Relaxed structures: NiCu3

Films of NiCu3 with (110) faces were cut to different thicknesses. Each has the bulk's composition, and bare surfaces. Indices refer to the conventional cell of the ordered crystal (Pmmm). On the cubic axes of the simpler crystal in which Cu and Ni aren't told apart, (110) is of the type {111}. The in-plane lattice was held at the bulk's, and all atoms relaxed.

The (110) surface of NiCu3 (Pmmm), 4.1 Å film, relaxed in PBE (Quantum ESPRESSO):
8
Lattice="5.0976 0 0 0 4.3853 0 0 0 15.0739" pbc="T T F"
Cu 1.261 0.677 6.482
Cu 3.836 0.677 6.482
Cu 2.549 2.878 6.497
Ni 0 2.863 6.586
Ni 0 1.445 8.488
Cu 2.549 1.43 8.577
Cu 1.261 3.631 8.592
Cu 3.836 3.631 8.592
